Relaxed structures: Sc3InS6

The amount of As in Sc3InS6 was varied, by putting it in place of one S atom (site 2 of 2) in cells of 40 and 10 atoms. In each cell the atoms and the lattice relaxed.

As substituting for S (site 2 of 2) in Sc3InS6 (R3), 4.17% As, spin-polarized, relaxed in HSE06:
40
Lattice="-6.5552 -3.7826 5.8906 -6.5145 3.7634 -5.8579 0.0038 -7.4805 -5.8326" pbc="T T T"
S -4.233 -3.588 -7.588
S -7.587 -5.818 -7.512
S -7.804 -1.79 -7.536
In -6.546 -3.739 -6.504
Sc -6.531 -7.49 -5.79
Sc -9.792 -1.872 -5.804
Sc -3.32 -1.93 -5.821
S -5.558 -1.934 -4.675
S -2.253 -7.646 -4.601
S -12.113 -5.497 -4.606
S -5.503 -5.463 -4.631
S -8.545 -3.739 -4.604
S -2.058 -3.742 -4.564
S -8.775 0.144 -4.622
S -5.256 1.892 -4.634
S -8.75 -7.6 -4.509
Sc -9.881 -5.565 -3.422
Sc -3.261 -5.619 -3.402
Sc -6.535 0.047 -3.417
Sc -6.458 -3.661 -3.071
S -7.597 -9.632 -1.657
S -4.14 -7.383 -1.662
S -10.872 -3.96 -1.659
S -4.322 -3.946 -1.662
S -7.472 -1.723 -1.688
S -0.967 -1.733 -1.718
S -11.08 0.049 -1.656
S -4.549 0.065 -1.702
As -7.711 -5.575 -1.645
In -6.462 -7.582 -0.59
In -9.79 -1.897 -0.62
In -3.278 -1.87 -0.612
Sc -0.025 -0.044 -0.003
S -8.782 -3.655 1.187
S -5.486 -5.79 1.323
S -5.305 -1.884 1.255
Sc -6.538 -3.782 2.441
Sc -6.594 -7.512 2.896
Sc -9.8 -1.912 2.863
Sc -3.285 -1.906 2.859

As substituting for S (site 2 of 2) in Sc3InS6 (R3), 4.17% As, spin-polarized, relaxed in PBEsol:
40
Lattice="-6.5003 -3.7548 5.8526 -6.4629 3.7377 -5.8221 0.004 -7.417 -5.7891" pbc="T T T"
S -4.183 -3.574 -7.538
S -7.738 -1.747 -7.483
S -7.556 -5.779 -7.448
In -6.495 -3.706 -6.457
Sc -6.471 -7.431 -5.758
Sc -9.716 -1.855 -5.775
Sc -3.293 -1.919 -5.793
S -5.511 -1.886 -4.654
S -2.224 -7.568 -4.56
S -12.005 -5.464 -4.574
S -5.453 -5.432 -4.593
S -8.489 -3.706 -4.576
S -8.697 0.134 -4.594
S -5.225 1.883 -4.603
S -8.654 -7.526 -4.461
S -2.05 -3.707 -4.532
Sc -3.235 -5.573 -3.36
Sc -9.795 -5.516 -3.381
Sc -6.486 0.055 -3.38
Sc -6.4 -3.62 -3.078
S -7.396 -1.722 -1.68
S -0.943 -1.735 -1.704
S -4.504 0.088 -1.689
S -7.558 -9.561 -1.634
S -4.098 -7.334 -1.645
As -7.657 -5.482 -1.636
S -10.801 -3.928 -1.64
S -4.314 -3.922 -1.645
S -10.985 0.075 -1.643
In -6.431 -7.502 -0.579
In -9.707 -1.872 -0.605
In -3.251 -1.857 -0.601
Sc -0.025 -0.043 -0.008
S -8.69 -3.65 1.168
S -5.279 -1.873 1.247
S -5.429 -5.736 1.318
Sc -6.48 -3.757 2.445
Sc -9.715 -1.906 2.822
Sc -3.261 -1.891 2.821
Sc -6.53 -7.459 2.861

As substituting for S (site 2 of 2) in Sc3InS6 (R3), 4.17% As, spin-polarized, relaxed in r2SCAN:
40
Lattice="-6.5538 -3.7852 5.9105 -6.5175 3.7667 -5.8822 0.0022 -7.4835 -5.8527" pbc="T T T"
S -4.233 -3.6 -7.615
S -7.799 -1.786 -7.57
S -7.598 -5.817 -7.543
In -6.549 -3.741 -6.515
Sc -3.318 -1.93 -5.852
Sc -6.532 -7.495 -5.821
Sc -9.797 -1.871 -5.837
S -5.552 -1.927 -4.694
S -5.268 1.896 -4.653
S -2.249 -7.64 -4.617
S -12.106 -5.508 -4.625
S -5.503 -5.477 -4.646
S -8.556 -3.738 -4.627
S -2.063 -3.743 -4.584
S -8.775 0.137 -4.642
S -8.748 -7.599 -4.534
Sc -9.878 -5.567 -3.429
Sc -3.262 -5.622 -3.408
Sc -6.538 0.047 -3.428
Sc -6.459 -3.662 -3.088
S -7.608 -9.629 -1.663
S -4.149 -7.393 -1.67
As -7.713 -5.569 -1.662
S -10.879 -3.954 -1.67
S -4.329 -3.941 -1.673
S -7.475 -1.734 -1.7
S -0.964 -1.743 -1.723
S -11.074 0.055 -1.67
S -4.541 0.068 -1.713
In -6.475 -7.576 -0.574
In -9.793 -1.894 -0.609
In -3.277 -1.871 -0.602
Sc -0.024 -0.04 -0.009
S -8.776 -3.669 1.189
S -5.483 -5.785 1.321
S -5.314 -1.885 1.256
Sc -6.538 -3.784 2.456
Sc -6.588 -7.519 2.903
Sc -9.801 -1.914 2.869
Sc -3.285 -1.905 2.866

As substituting for S (site 2 of 2) in Sc3InS6 (R3), 16.7% As, spin-polarized, relaxed in HSE06:
10
Lattice="3.3922 5.6926 -0.0754 -3.3027 5.6396 0.0619 -0.1547 -3.7834 5.8784" pbc="T T T"
Sc 3.292 5.611 0.009
S 0.972 2.09 1.075
S 1.116 5.66 1.346
S -2.176 3.769 1.413
Sc -0.092 7.619 2.393
Sc -0.019 3.851 2.724
S 2.145 3.487 4.127
S -0.911 5.78 4.149
As -1.266 1.969 4.358
In 0.034 -0.175 4.959

As substituting for S (site 2 of 2) in Sc3InS6 (R3), 16.7% As, spin-polarized, relaxed in PBEsol:
10
Lattice="3.33 5.6387 -0.1066 -3.278 5.6067 0.0101 -0.1234 -3.7977 5.8348" pbc="T T T"
Sc 3.248 5.54 -0.047
S 0.988 2.022 1.054
S -2.122 3.709 1.295
S 1.104 5.595 1.284
Sc -0.091 7.547 2.335
Sc -0.012 3.794 2.656
S -0.932 5.701 4.038
S 2.09 3.423 4.09
As -1.26 1.975 4.251
In -0.01 -0.154 4.995

As substituting for S (site 2 of 2) in Sc3InS6 (R3), 16.7% As, spin-polarized, relaxed in r2SCAN:
10
Lattice="3.3845 5.6854 -0.0982 -3.3023 5.636 0.0155 -0.1309 -3.8158 5.9135" pbc="T T T"
Sc 3.293 5.595 -0.034
S 1.003 2.053 1.074
S -2.149 3.748 1.345
S 1.115 5.624 1.296
Sc -0.072 7.605 2.366
Sc -0.006 3.826 2.715
S 2.149 3.48 4.136
S -0.931 5.749 4.111
As -1.263 1.943 4.301
In 0.022 -0.165 5.068
